Crystal record: Cd3Pt4Cu (I4/mmm)

Cd3Pt4Cu was derived from Mg3Pt4Zn (I4/mmm) by replacing Mg by Cd, then replacing Zn by In, then replacing In by Cu.

r2SCAN: meta-GGA DFT, gave the structure
HSE06: hybrid DFT, relaxed for itself
PBEsol: plane-wave DFT, relaxed for itself
PET-OMAD-S: machine-learned potential, relaxed for itself

Computing times, on virtual CPUs of a shared Intel Xeon server
Method | k-points | One run
r2SCAN | 9×9×9 | 2.1 min on 1 CPU
PBEsol | 9×9×9 | 94 s on 1 CPU
r2SCAN+SOC | 9×9×9 | 3.8 min on 2 CPUs
HSE06 | 7×7×7 | 70 s on 8 CPUs
PET-OMAD-S | n/a | under 1 s on 1 CPU
One run is the wall time to compute the 8-atom cell from scratch, at fixed geometry with those k-points, plus any analysis of its bands, orbitals and charges, which differs between methods.

HSE06 tends to make a metal's bands too wide and its moments too large, so a GGA is often nearer to measurement. The density of states is a broadened average over interpolated bands, and can be 20% or more from the value at the Fermi level itself.

Property | r2SCAN | HSE06 | PBEsol | PET-OMAD-S
Formation energy (eV/atom) | −0.323 | −0.388 | −0.259 | −0.252
Volume per atom (Å³) | 16.13 | 16.20 | 15.79 | 15.83
Bulk modulus (GPa) | n/a | n/a | 181 | 168
Density of states at E_F (states/eV per atom) | 0.29 | 0.25 | 0.30 | n/a
Shear modulus (GPa) | n/a | n/a | 57 | 52
Debye temperature from elasticity (K) | n/a | n/a | 256 | 245

It has no band gap in r2SCAN. It has none in HSE06 either.

At 0 K, r2SCAN finds no imaginary vibration at the zone centre.

The crystal is tetragonal (I4/mmm). Its primitive cell in JSON:
{"lattice_angstrom": [[-4.1224, 0.0, 0.0], [0.0, 4.1224, 0.0], [2.0612, -2.0612, -7.5909]], "species": ["Cd", "Cd", "Cd", "Cu", "Pt", "Pt", "Pt", "Pt"], "fractional": [[0.0, 0.0, 0.0], [0.7495, 0.7495, 0.4991], [0.2505, 0.2505, 0.5009], [0.5, 0.5, 0.0], [0.8798, 0.3798, 0.7595], [0.1202, 0.6202, 0.2405], [0.3798, 0.8798, 0.7595], [0.6202, 0.1202, 0.2405]]}